Relaxed structures: PbSnS2

One point defect at a time was put into PbSnS2: Sn vacancy; S-on-Sn antisite; Pb vacancy. The perfect cell has 32 atoms. Its lattice was held, and the atoms relaxed.

PbSnS2 (P-1), relaxed in r2SCAN:
{"group": "P-1", "cell": {"a": 4.165, "b": 7.203, "c": 7.248, "alpha": 80.19, "beta": 89.99, "gamma": 73.2}, "sites": [["Pb", "2i", 0.375, 0.7503, 0.1261], ["S", "1c", 0, 0.5, 0], ["S", "1h", 0.5, 0.5, 0.5], ["S", "2i", 0.2524, 0.9964, 0.7378], ["Sn", "2i", 0.1255, 0.25, 0.3776]]}

PbSnS2 (P-1), relaxed in r2SCAN+rVV10:
{"group": "P-1", "cell": {"a": 4.141, "b": 7.162, "c": 7.19, "alpha": 99.71, "beta": 90.01, "gamma": 106.8}, "sites": [["Pb", "2i", 0.3738, 0.7477, 0.1254], ["S", "1a", 0, 0, 0], ["S", "1f", 0.5, 0, 0.5], ["S", "2i", 0.2515, 0.5042, 0.7369], ["Sn", "2i", 0.1238, 0.2481, 0.3766]]}

A neutral Sn vacancy in PbSnS2 (P-1), 32-atom cell, relaxed in r2SCAN (doubtful: the cells may differ in a second way, such as a distortion that only some of them made, so their differences needn't come from the stated change):
31
Lattice="5.6227 2.0817 7.1191 -6.8961 6.2476 0.0149 -1.2731 -8.3306 7.1356" pbc="T T T"
S -1.866 2.33 0.978
Sn -3.92 4.072 1.857
S -5.745 2.144 2.844
S 1.166 0.069 2.892
Pb -0.742 -2.062 3.635
Pb -0.771 1.998 3.648
S -2.504 4.256 4.743
S -2.579 -0.025 4.91
S -2.553 -3.998 5.003
Pb 2.438 0.041 5.437
Pb -4.552 2.052 5.529
Pb -4.572 -2.078 5.657
S -6.633 0.319 6.443
S 0.508 2.109 6.593
S 0.368 -2.148 6.695
Sn -1.384 -4.217 7.339
Sn -1.436 -0.109 7.309
Sn -1.457 4.155 7.295
S -2.935 -2.342 8.207
S -3.334 2.297 8.193
S 3.448 -0.095 8.308
Sn 1.814 -2.098 9.02
Sn 1.685 1.958 9.012
Sn -5.3 -0.127 9.097
S -0.137 -4.444 9.703
S 0.007 0.245 10.104
Pb -2.04 2.095 10.863
Pb -2.038 -2.074 10.964
S -3.969 -0.094 11.52
Pb 1.137 -4.156 12.745
S -0.643 -2.179 13.656

A neutral Sn vacancy in PbSnS2 (P-1), 32-atom cell, relaxed in PBEsol:
31
Lattice="5.5709 2.0522 7.0179 -6.8187 6.1666 0.0015 -1.2466 -8.2242 7.026" pbc="T T T"
S -1.998 2.19 1.101
Sn -3.811 4.087 1.915
S -5.636 2.017 2.69
S 1.225 0.062 2.836
Pb -0.682 2.005 3.644
Pb -0.7 -2.015 3.663
S -2.619 -0.061 4.613
S -2.547 4.164 4.604
Pb 2.385 0.031 5.43
Pb -4.566 -2.06 5.524
Pb -4.507 2.035 5.473
S -6.408 0.13 6.367
S 0.501 6.033 6.427
S 0.462 -2.062 6.49
S 0.444 2.085 6.472
Sn -1.372 -4.174 7.243
Sn -1.391 -0.005 7.213
Sn -1.394 4.151 7.206
S -3.197 -2.087 8.08
S -3.217 2.078 8.066
S 3.549 -0.125 8.166
Sn 1.782 2.036 8.924
Sn 1.801 -2.017 8.955
Sn -5.104 -0.057 8.976
S -0.095 -4.219 9.754
S -0.022 0.072 9.752
Pb -1.973 -2.045 10.774
Pb -1.974 2.04 10.756
S -3.883 -0.032 11.386
S 3.012 -1.997 11.708
Pb 1.12 -4.123 12.507

A neutral Sn vacancy in PbSnS2 (P-1), 32-atom cell, relaxed in r2SCAN+rVV10 (doubtful: the cells may differ in a second way, such as a distortion that only some of them made, so their differences needn't come from the stated change):
31
Lattice="5.5979 2.0694 7.0705 -6.8563 6.2107 0.0075 -1.2584 -8.2818 7.0799" pbc="T T T"
S -1.858 2.284 0.973
Sn -3.871 4.072 1.864
S 1.18 0.055 2.844
S -5.701 2.086 2.797
Pb -0.719 -2.039 3.621
Pb -0.751 1.988 3.628
S -2.493 4.213 4.677
S -2.574 -0.035 4.828
S -2.546 -3.994 4.932
Pb 2.412 0.028 5.409
Pb -4.527 2.05 5.49
Pb -4.57 -2.052 5.61
S -6.572 0.279 6.407
S 0.496 2.074 6.533
S 0.383 -2.131 6.639
Sn -1.433 4.162 7.247
Sn -1.38 -4.193 7.287
Sn -1.429 -0.059 7.256
S -2.97 -2.316 8.142
S -3.301 2.225 8.136
S 3.481 -0.093 8.234
Sn 1.702 1.987 8.947
Sn 1.81 -2.06 8.974
Sn -5.215 -0.1 9.024
S -0.119 -4.384 9.659
S 0.024 0.21 9.981
Pb -2.021 2.081 10.793
Pb -2.001 -2.056 10.881
S -3.933 -0.083 11.468
Pb 1.135 -4.133 12.624
S -0.668 -2.165 13.558

A neutral S-on-Sn antisite in PbSnS2 (P-1), 32-atom cell, relaxed in r2SCAN (doubtful: the cells may differ in a second way, such as a distortion that only some of them made, so their differences needn't come from the stated change):
32
Lattice="5.6227 2.0817 7.1191 -6.8961 6.2476 0.0149 -1.2731 -8.3306 7.1356" pbc="T T T"
S -2.184 2.287 1.229
Sn -3.99 4.125 1.863
S -5.735 2.166 2.589
S 1.365 0.29 3.016
Pb -0.669 -2.032 3.745
Pb -0.685 2.098 3.679
S -2.411 -4.055 4.748
S -2.641 -0.1 4.745
S -2.47 4.279 4.961
Pb -4.556 -2.02 5.528
Pb 2.575 0.161 5.542
Pb -4.476 2.087 5.534
S -6.403 0.095 6.274
S 0.519 2.338 6.514
S 0.505 -2.187 6.562
S 0.372 6.059 6.641
Sn -1.261 -4.25 7.154
Sn -1.233 4.083 7.228
Sn -1.479 -0.023 7.298
S 4.206 1.327 7.872
S -2.977 2.223 7.971
S -3.234 -1.873 8.225
S 3.819 -0.67 8.307
Sn 1.926 2.26 8.966
Sn 1.458 -2.205 9.098
Sn -5.118 -0.044 9.143
S -0.018 -0.14 9.952
S -0.199 -4.098 10.105
Pb -2.028 -2.006 10.88
Pb -1.975 2.097 10.858
S -3.942 0.128 11.508
Pb 1.163 -4.089 12.649

A neutral S-on-Sn antisite in PbSnS2 (P-1), 32-atom cell, relaxed in PBEsol:
32
Lattice="5.5709 2.0522 7.0179 -6.8187 6.1666 0.0015 -1.2466 -8.2242 7.026" pbc="T T T"
S -2.026 2.273 1.118
Sn -3.813 4.171 1.908
S -5.628 2.222 2.678
S 1.382 0.139 2.911
Pb -0.665 1.993 3.625
Pb -0.659 -1.958 3.675
S -2.651 0.012 4.581
S -2.45 4.148 4.609
Pb -4.548 -2.011 5.502
Pb 2.507 0.092 5.464
Pb -4.48 2.088 5.47
S -6.353 0.121 6.305
S 0.461 -1.962 6.382
S 0.533 2.065 6.389
Sn -1.188 4.019 7.059
Sn -1.347 -4.137 7.171
Sn -1.364 -0.003 7.218
S 4.048 1.413 7.907
S -3.159 -2.006 8.047
S -3.136 2.182 8.015
S 3.728 -0.641 8.106
Sn 1.642 -2.195 9.024
Sn -5.002 -0.027 8.957
Sn 1.773 2.24 8.999
S 0.045 -0.001 9.69
S -0.1 -4.147 9.779
Pb -1.931 2.099 10.727
Pb -1.921 -2.002 10.759
S -3.787 0.063 11.339
S 3.011 -1.989 11.586
Pb 1.198 -4.126 12.513
S -0.743 -2.17 13.444

A neutral S-on-Sn antisite in PbSnS2 (P-1), 32-atom cell, relaxed in r2SCAN+rVV10 (doubtful: the cells may differ in a second way, such as a distortion that only some of them made, so their differences needn't come from the stated change):
32
Lattice="5.5979 2.0694 7.0705 -6.8563 6.2107 0.0075 -1.2584 -8.2818 7.0799" pbc="T T T"
S -2.111 2.294 1.17
Sn -3.927 4.133 1.86
S -5.676 2.158 2.59
S 1.386 0.251 2.979
Pb -0.66 -2.001 3.716
Pb -0.677 2.054 3.655
S -2.65 -0.07 4.659
S -2.454 4.221 4.865
Pb -4.563 -2.015 5.505
Pb 2.546 0.126 5.518
Pb -4.484 2.071 5.499
S -6.402 0.098 6.294
S 0.506 2.264 6.45
S 0.511 -2.077 6.472
S 0.394 6.035 6.563
Sn -1.326 -4.198 7.155
Sn -1.213 4.043 7.163
Sn -1.432 -0.025 7.262
S 4.225 1.347 7.868
S -3.001 2.223 7.953
S -3.199 -1.924 8.132
S 3.808 -0.662 8.215
Sn 1.51 -2.182 9.033
Sn 1.919 2.236 8.953
Sn -5.064 -0.029 9.061
S -0.016 -0.088 9.827
S -0.159 -4.106 9.961
Pb -1.991 -2.006 10.813
Pb -1.956 2.103 10.792
S -3.868 0.109 11.428
S 3.13 -1.956 11.755
Pb 1.185 -4.1 12.558

A neutral Pb vacancy in PbSnS2 (P-1), 32-atom cell, relaxed in r2SCAN (doubtful: the cells may differ in a second way, such as a distortion that only some of them made, so their differences needn't come from the stated change):
31
Lattice="5.6227 2.0817 7.1191 -6.8961 6.2476 0.0149 -1.2731 -8.3306 7.1356" pbc="T T T"
Sn -0.194 0.065 0.326
S -2.037 1.943 0.978
Sn -3.964 4.228 2.124
S 1.099 -0.119 2.73
S -5.747 2.294 2.763
Pb -0.782 -1.983 3.732
S -2.867 4.274 4.57
S -2.5 0.065 5.081
Pb 2.342 0.043 5.5
Pb -4.452 -1.979 5.646
Pb -4.37 2.06 5.639
S -6.362 0.051 6.385
S 0.426 6.051 6.42
S 0.253 -1.895 6.464
S 0.325 1.989 6.891
Sn -1.317 -4.143 7.408
Sn -1.377 -0.041 7.417
Sn -1.261 4.185 7.421
S -3.061 -1.98 8.087
S 3.581 0.243 8.119
S -3.129 1.75 8.2
Sn 1.693 -2.127 9.136
Sn 1.878 2.112 9.062
Sn -5.106 0.026 9.156
S 0.004 -4.123 9.715
S -0.141 -0.216 9.743
Pb -2.041 -2.211 10.979
Pb -2.019 2.099 10.978
S 2.835 -2.211 11.628
S -3.857 -0.024 11.595
Pb 1.09 -4.198 12.726

A neutral Pb vacancy in PbSnS2 (P-1), 32-atom cell, relaxed in PBEsol:
31
Lattice="5.5709 2.0522 7.0179 -6.8187 6.1666 0.0015 -1.2466 -8.2242 7.026" pbc="T T T"
Sn -0.187 0.034 0.239
S -1.949 1.992 1.002
Sn -3.785 4.123 1.97
S 1.259 -0.124 2.625
S -5.686 2.116 2.735
Pb -0.74 -1.997 3.687
S -2.691 4.168 4.562
S -2.58 -0.01 4.762
Pb 2.318 0.004 5.406
Pb -4.418 2.061 5.422
Pb -4.443 -2.034 5.454
S 0.388 -2.018 6.395
S -6.354 0.008 6.435
S 0.431 6.123 6.466
S 0.423 2.049 6.616
Sn -1.39 0.016 7.202
Sn -1.341 4.093 7.183
Sn -1.36 -4.148 7.275
S 3.607 0.124 8.036
S -3.241 2.018 8.1
S -3.221 -2.08 8.151
Sn 1.726 -2.094 8.96
Sn -5.072 -0.009 8.984
Sn 1.795 2.087 8.956
S 0.01 -4.044 9.654
S -0.06 -0.043 9.804
Pb -1.95 2.05 10.721
Pb -1.927 -2.133 10.751
S 2.934 -2.086 11.531
S -3.806 -0.013 11.599
Pb 1.072 -4.148 12.528

A neutral Pb vacancy in PbSnS2 (P-1), 32-atom cell, relaxed in r2SCAN+rVV10 (doubtful: the cells may differ in a second way, such as a distortion that only some of them made, so their differences needn't come from the stated change):
31
Lattice="5.5979 2.0694 7.0705 -6.8563 6.2107 0.0075 -1.2584 -8.2818 7.0799" pbc="T T T"
Sn -0.173 0.051 0.298
S -1.991 1.967 0.995
Sn -3.893 4.186 2.074
S 1.148 -0.094 2.698
S -5.696 2.259 2.742
Pb -0.769 -1.977 3.707
S -2.787 4.218 4.559
S -2.504 0.073 4.98
Pb 2.33 0.025 5.462
Pb -4.448 -2.002 5.567
Pb -4.383 2.065 5.56
S 0.282 -1.891 6.428
S -6.349 0.026 6.376
S 0.35 1.998 6.793
Sn -1.38 -0.027 7.326
Sn -1.287 4.146 7.334
Sn -1.353 -4.177 7.366
S -3.078 -1.977 8.048
S 3.561 0.204 8.089
S -3.1 1.808 8.124
Sn 1.699 -2.126 9.049
Sn 1.857 2.093 9.011
Sn -5.094 0.013 9.085
S -0.017 -4.109 9.685
S -0.106 -0.179 9.681
Pb -1.999 -2.183 10.884
Pb -1.99 2.084 10.875
S -3.826 -0.01 11.538
S 2.864 -2.172 11.553
Pb 1.087 -4.181 12.636
S -0.804 -2.207 13.479
